Relaxed structures: ScCu2GaO4

One point defect at a time was put into ScCu2GaO4: Ga-on-Sc antisite; Sc-on-Cu antisite; Ga vacancy. The perfect cell has 32 atoms. Its lattice was held, and the atoms relaxed.

A neutral Ga-on-Sc antisite in ScCu2GaO4 (P-3m1), 32-atom cell, relaxed in r2SCAN:
{"group": "P-3m1", "cell": {"a": 6.183, "c": 11.411}, "sites": [["Cu", "2d", "1/3", "2/3", 0.7469], ["Cu", "6i", 0.1611, 0.3222, 0.2527], ["Ga", "1a", 0, 0, 0], ["Ga", "1b", 0, 0, 0.5], ["Ga", "3f", 0, 0.5, 0.5], ["O", "2d", "1/3", "2/3", 0.5847], ["O", "2d", "1/3", "2/3", 0.9077], ["O", "6i", 0.1594, 0.3189, 0.0917], ["O", "6i", 0.1665, 0.333, 0.4148], ["Sc", "3e", 0, 0.5, 0]]}

A neutral Ga-on-Sc antisite in ScCu2GaO4 (P-3m1), 32-atom cell, relaxed in PBEsol:
{"group": "P-3m1", "cell": {"a": 6.177, "c": 11.361}, "sites": [["Cu", "2d", "1/3", "2/3", 0.7476], ["Cu", "6i", 0.1615, 0.323, 0.2523], ["Ga", "1a", 0, 0, 0], ["Ga", "1b", 0, 0, 0.5], ["Ga", "3f", 0, 0.5, 0.5], ["O", "2d", "1/3", "2/3", 0.5856], ["O", "2d", "1/3", "2/3", 0.9081], ["O", "6i", 0.16, 0.32, 0.0918], ["O", "6i", 0.1666, 0.3331, 0.4142], ["Sc", "3e", 0, 0.5, 0]]}

A neutral Ga-on-Sc antisite in ScCu2GaO4 (P-3m1), 32-atom cell, relaxed in r2SCAN+D3(BJ)-ATM:
{"group": "P-3m1", "cell": {"a": 6.163, "c": 11.4}, "sites": [["Cu", "2d", "1/3", "2/3", 0.7468], ["Cu", "6i", 0.1611, 0.3222, 0.2527], ["Ga", "1a", 0, 0, 0], ["Ga", "1b", 0, 0, 0.5], ["Ga", "3f", 0, 0.5, 0.5], ["O", "2d", "1/3", "2/3", 0.5848], ["O", "2d", "1/3", "2/3", 0.9075], ["O", "6i", 0.1594, 0.3189, 0.0919], ["O", "6i", 0.1665, 0.3331, 0.4147], ["Sc", "3e", 0, 0.5, 0]]}

A neutral Sc-on-Cu antisite in ScCu2GaO4 (P-3m1), 32-atom cell, relaxed in r2SCAN:
{"group": "P3m1", "cell": {"a": 6.183, "c": 11.411}, "sites": [["Cu", "1b", "1/3", "2/3", 0.2547], ["Cu", "3d", 0.0133, 0.5066, 0.7464], ["Cu", "3d", 0.344, 0.172, 0.2533], ["Ga", "1c", "2/3", "1/3", 0.5005], ["Ga", "3d", 0.1677, 0.3355, 0.4949], ["O", "1a", 0, 0, 0.5739], ["O", "1a", 0, 0, 0.9171], ["O", "1b", "1/3", "2/3", 0.097], ["O", "1b", "1/3", "2/3", 0.4138], ["O", "3d", 0.0019, 0.501, 0.5827], ["O", "3d", 0.0055, 0.5028, 0.9084], ["O", "3d", 0.3369, 0.1685, 0.4135], ["O", "3d", 0.3399, 0.1699, 0.0945], ["Sc", "1a", 0, 0, 0.7464], ["Sc", "1c", "2/3", "1/3", 0.9934], ["Sc", "3d", 0.1675, 0.3351, 0.0072]]}

A neutral Sc-on-Cu antisite in ScCu2GaO4 (P-3m1), 32-atom cell, relaxed in PBEsol:
{"group": "P3m1", "cell": {"a": 6.177, "c": 11.361}, "sites": [["Cu", "1c", "2/3", "1/3", 0.2541], ["Cu", "3d", 0.1605, 0.3211, 0.2525], ["Cu", "3d", 0.3489, 0.1744, 0.7472], ["Ga", "1a", 0, 0, 0.5009], ["Ga", "3d", 0.5011, 0.0022, 0.4949], ["O", "1b", "1/3", "2/3", 0.5749], ["O", "1b", "1/3", "2/3", 0.9174], ["O", "1c", "2/3", "1/3", 0.0967], ["O", "1c", "2/3", "1/3", 0.4131], ["O", "3d", 0.1627, 0.3254, 0.0938], ["O", "3d", 0.1648, 0.3296, 0.4128], ["O", "3d", 0.3356, 0.1678, 0.5838], ["O", "3d", 0.3402, 0.1701, 0.9086], ["Sc", "1a", 0, 0, 0.9917], ["Sc", "1b", "1/3", "2/3", 0.7471], ["Sc", "3d", 0.5008, 0.0017, 0.0079]]}

A neutral Sc-on-Cu antisite in ScCu2GaO4 (P-3m1), 32-atom cell, relaxed in r2SCAN+D3(BJ)-ATM:
{"group": "P3m1", "cell": {"a": 6.163, "c": 11.4}, "sites": [["Cu", "1b", "1/3", "2/3", 0.2547], ["Cu", "3d", 0.0126, 0.5063, 0.7464], ["Cu", "3d", 0.344, 0.172, 0.2533], ["Ga", "1c", "2/3", "1/3", 0.5006], ["Ga", "3d", 0.1677, 0.3354, 0.495], ["O", "1a", 0, 0, 0.574], ["O", "1a", 0, 0, 0.9171], ["O", "1b", "1/3", "2/3", 0.0972], ["O", "1b", "1/3", "2/3", 0.4137], ["O", "3d", 0.0019, 0.5009, 0.5828], ["O", "3d", 0.0056, 0.5028, 0.9082], ["O", "3d", 0.3369, 0.1684, 0.4134], ["O", "3d", 0.3401, 0.17, 0.0946], ["Sc", "1a", 0, 0, 0.7465], ["Sc", "1c", "2/3", "1/3", 0.9932], ["Sc", "3d", 0.1675, 0.3351, 0.0073]]}

A neutral Ga vacancy in ScCu2GaO4 (P-3m1), 32-atom cell, spin-polarized, relaxed in r2SCAN:
{"group": "P-3m1", "cell": {"a": 6.183, "c": 11.411}, "sites": [["Cu", "2d", "1/3", "2/3", 0.7483], ["Cu", "6i", 0.1879, 0.3759, 0.2559], ["Ga", "3f", 0, 0.5, 0.5], ["O", "2d", "1/3", "2/3", 0.5916], ["O", "2d", "1/3", "2/3", 0.9078], ["O", "6i", 0.1665, 0.333, 0.0948], ["O", "6i", 0.1839, 0.3677, 0.4107], ["Sc", "1a", 0, 0, 0], ["Sc", "3e", 0, 0.5, 0]]}

A neutral Ga vacancy in ScCu2GaO4 (P-3m1), 32-atom cell, spin-polarized, relaxed in r2SCAN+D3(BJ)-ATM:
{"group": "P-3m1", "cell": {"a": 6.163, "c": 11.4}, "sites": [["Cu", "2d", "1/3", "2/3", 0.7482], ["Cu", "6i", 0.1874, 0.3748, 0.256], ["Ga", "3f", 0, 0.5, 0.5], ["O", "2d", "1/3", "2/3", 0.5915], ["O", "2d", "1/3", "2/3", 0.9076], ["O", "6i", 0.1665, 0.3329, 0.0949], ["O", "6i", 0.1833, 0.3667, 0.4107], ["Sc", "1a", 0, 0, 0], ["Sc", "3e", 0, 0.5, 0]]}
